Relaxed structures: Ga3B4P7

The amount of Ge in Ga3B4P7 was varied, by putting it in place of one Ga atom (site 2 of 2) in cells of 70 and 28 atoms. In each cell the atoms and the lattice relaxed.

Ga3B4P7 (I-4m2), relaxed in r2SCAN+rVV10:
{"group": "I-4m2", "cell": {"a": 3.438, "c": 35.435}, "sites": [["B", "4e", 0, 0, 0.281], ["B", "4e", 0, 0, 0.427], ["Ga", "2a", 0, 0, 0], ["Ga", "4e", 0, 0, 0.1461], ["P", "2c", 0, 0.5, 0.25], ["P", "4f", 0, 0.5, 0.1037], ["P", "4f", 0, 0.5, 0.5423], ["P", "4f", 0, 0.5, 0.6884]]}

Ge substituting for Ga (site 2 of 2) in Ga3B4P7 (I-4m2), 6.67% Ge, relaxed in r2SCAN:
{"group": "I-4", "cell": {"a": 7.705, "c": 35.438}, "sites": [["B", "4e", 0, 0, 0.2809], ["B", "4e", 0, 0, 0.4267], ["B", "8g", 0.0983, 0.3004, 0.9268], ["B", "8g", 0.1001, 0.3, 0.7809], ["B", "8g", 0.1001, 0.3, 0.2191], ["B", "8g", 0.1017, 0.2998, 0.0731], ["Ga", "4e", 0, 0, 0.1464], ["Ga", "8g", 0.0987, 0.2987, 0.5005], ["Ga", "8g", 0.0994, 0.3002, 0.6464], ["Ga", "8g", 0.0998, 0.3001, 0.3536], ["Ge", "2a", 0, 0, 0], ["P", "2c", 0, 0.5, 0.25], ["P", "4f", 0, 0.5, 0.1035], ["P", "4f", 0, 0.5, 0.5426], ["P", "4f", 0, 0.5, 0.6887], ["P", "8g", 0.0986, 0.8, 0.4574], ["P", "8g", 0.0999, 0.7999, 0.1887], ["P", "8g", 0.1, 0.8, 0.75], ["P", "8g", 0.1, 0.8002, 0.3114], ["P", "8g", 0.1003, 0.8, 0.8962], ["P", "8g", 0.1007, 0.7997, 0.6037], ["P", "8g", 0.1009, 0.7981, 0.0425]]}

Ge substituting for Ga (site 2 of 2) in Ga3B4P7 (I-4m2), 6.67% Ge, relaxed in PBEsol:
{"group": "I-4", "cell": {"a": 7.661, "c": 35.401}, "sites": [["B", "4e", 0, 0, 0.2808], ["B", "4e", 0, 0, 0.4266], ["B", "8g", 0.0984, 0.3002, 0.9267], ["B", "8g", 0.1001, 0.3, 0.7808], ["B", "8g", 0.1001, 0.3, 0.2192], ["B", "8g", 0.1015, 0.2998, 0.0732], ["Ga", "4e", 0, 0, 0.1465], ["Ga", "8g", 0.0987, 0.2987, 0.5005], ["Ga", "8g", 0.0994, 0.3002, 0.6465], ["Ga", "8g", 0.0997, 0.3002, 0.3535], ["Ge", "2a", 0, 0, 0], ["P", "2c", 0, 0.5, 0.25], ["P", "4f", 0, 0.5, 0.1034], ["P", "4f", 0, 0.5, 0.543], ["P", "4f", 0, 0.5, 0.6891], ["P", "8g", 0.0984, 0.7999, 0.457], ["P", "8g", 0.0999, 0.7999, 0.1891], ["P", "8g", 0.1, 0.8, 0.75], ["P", "8g", 0.1001, 0.8002, 0.311], ["P", "8g", 0.1003, 0.8001, 0.8963], ["P", "8g", 0.1008, 0.7998, 0.6036], ["P", "8g", 0.1012, 0.7976, 0.0429]]}

Ge substituting for Ga (site 2 of 2) in Ga3B4P7 (I-4m2), 6.67% Ge, relaxed in r2SCAN+rVV10:
{"group": "I-4", "cell": {"a": 7.69, "c": 35.37}, "sites": [["B", "4e", 0, 0, 0.2809], ["B", "4e", 0, 0, 0.4267], ["B", "8g", 0.0982, 0.3003, 0.9268], ["B", "8g", 0.1001, 0.3, 0.7809], ["B", "8g", 0.1001, 0.3, 0.2191], ["B", "8g", 0.1017, 0.2997, 0.0731], ["Ga", "4e", 0, 0, 0.1465], ["Ga", "8g", 0.0986, 0.2987, 0.5005], ["Ga", "8g", 0.0994, 0.3002, 0.6464], ["Ga", "8g", 0.0998, 0.3001, 0.3536], ["Ge", "2a", 0, 0, 0], ["P", "2c", 0, 0.5, 0.25], ["P", "4f", 0, 0.5, 0.1035], ["P", "4f", 0, 0.5, 0.5426], ["P", "4f", 0, 0.5, 0.6887], ["P", "8g", 0.0986, 0.8001, 0.4573], ["P", "8g", 0.0999, 0.7998, 0.1887], ["P", "8g", 0.1, 0.8, 0.75], ["P", "8g", 0.1001, 0.8002, 0.3114], ["P", "8g", 0.1003, 0.8001, 0.8962], ["P", "8g", 0.1008, 0.7997, 0.6037], ["P", "8g", 0.1009, 0.7981, 0.0425]]}

Ge substituting for Ga (site 2 of 2) in Ga3B4P7 (I-4m2), 6.67% Ge, relaxed in HSE06:
{"group": "I-4", "cell": {"a": 7.688, "c": 35.476}, "sites": [["B", "4e", 0, 0, 0.2808], ["B", "4e", 0, 0, 0.4266], ["B", "8g", 0.0983, 0.3002, 0.9268], ["B", "8g", 0.1001, 0.3, 0.7807], ["B", "8g", 0.1001, 0.3, 0.2192], ["B", "8g", 0.1016, 0.2997, 0.0731], ["Ga", "4e", 0, 0, 0.1466], ["Ga", "8g", 0.0986, 0.2986, 0.5005], ["Ga", "8g", 0.0993, 0.3002, 0.6465], ["Ga", "8g", 0.0998, 0.3002, 0.3535], ["Ge", "2a", 0, 0, 0], ["P", "2c", 0, 0.5, 0.25], ["P", "4f", 0, 0.5, 0.1033], ["P", "4f", 0, 0.5, 0.5429], ["P", "4f", 0, 0.5, 0.6891], ["P", "8g", 0.0985, 0.8, 0.4571], ["P", "8g", 0.0999, 0.7999, 0.189], ["P", "8g", 0.1, 0.8, 0.75], ["P", "8g", 0.1, 0.8002, 0.311], ["P", "8g", 0.1003, 0.8001, 0.8963], ["P", "8g", 0.1008, 0.7997, 0.6035], ["P", "8g", 0.1008, 0.7983, 0.0427]]}

Ge substituting for Ga (site 2 of 2) in Ga3B4P7 (I-4m2), 16.7% Ge, relaxed in r2SCAN:
{"group": "C222", "cell": {"a": 4.867, "b": 35.47, "c": 4.864}, "sites": [["B", "4g", 0, 0.281, 0], ["B", "4g", 0, 0.4267, 0], ["B", "4h", 0, 0.0733, 0.5], ["B", "4h", 0, 0.219, 0.5], ["Ga", "2c", 0, 0.5, 0.5], ["Ga", "4g", 0, 0.1462, 0], ["Ga", "4h", 0, 0.3536, 0.5], ["Ge", "2a", 0, 0, 0], ["P", "4k", 0.25, 0.25, 0.2502], ["P", "8l", 0.2479, 0.4572, 0.748], ["P", "8l", 0.249, 0.3965, 0.251], ["P", "8l", 0.2498, 0.1886, 0.7503]]}

Ge substituting for Ga (site 2 of 2) in Ga3B4P7 (I-4m2), 16.7% Ge, relaxed in PBEsol:
{"group": "C222", "cell": {"a": 4.843, "b": 35.384, "c": 4.841}, "sites": [["B", "4g", 0, 0.2808, 0], ["B", "4g", 0, 0.4267, 0], ["B", "4h", 0, 0.0733, 0.5], ["B", "4h", 0, 0.2192, 0.5], ["Ga", "2c", 0, 0.5, 0.5], ["Ga", "4g", 0, 0.1463, 0], ["Ga", "4h", 0, 0.3534, 0.5], ["Ge", "2a", 0, 0, 0], ["P", "4k", 0.25, 0.25, 0.2502], ["P", "8l", 0.2475, 0.4568, 0.7475], ["P", "8l", 0.2489, 0.3966, 0.2512], ["P", "8l", 0.2497, 0.189, 0.7503]]}

Ge substituting for Ga (site 2 of 2) in Ga3B4P7 (I-4m2), 16.7% Ge, relaxed in r2SCAN+rVV10:
{"group": "C222", "cell": {"a": 4.857, "b": 35.417, "c": 4.854}, "sites": [["B", "4g", 0, 0.281, 0], ["B", "4g", 0, 0.4267, 0], ["B", "4h", 0, 0.0733, 0.5], ["B", "4h", 0, 0.219, 0.5], ["Ga", "2c", 0, 0.5, 0.5], ["Ga", "4g", 0, 0.1462, 0], ["Ga", "4h", 0, 0.3535, 0.5], ["Ge", "2a", 0, 0, 0], ["P", "4k", 0.25, 0.25, 0.2502], ["P", "8l", 0.2479, 0.4572, 0.7479], ["P", "8l", 0.249, 0.3965, 0.251], ["P", "8l", 0.2498, 0.1886, 0.7503]]}

Ge substituting for Ga (site 2 of 2) in Ga3B4P7 (I-4m2), 16.7% Ge, relaxed in HSE06:
{"group": "C222", "cell": {"a": 4.865, "b": 35.534, "c": 4.839}, "sites": [["B", "4g", 0, 0.2809, 0], ["B", "4g", 0, 0.4268, 0], ["B", "4h", 0, 0.0732, 0.5], ["B", "4h", 0, 0.2191, 0.5], ["Ga", "2c", 0, 0.5, 0.5], ["Ga", "4g", 0, 0.1461, 0], ["Ga", "4h", 0, 0.3536, 0.5], ["Ge", "2a", 0, 0, 0], ["P", "4k", 0.25, 0.25, 0.2501], ["P", "8l", 0.2475, 0.457, 0.748], ["P", "8l", 0.249, 0.3967, 0.2512], ["P", "8l", 0.2498, 0.1888, 0.7504]]}
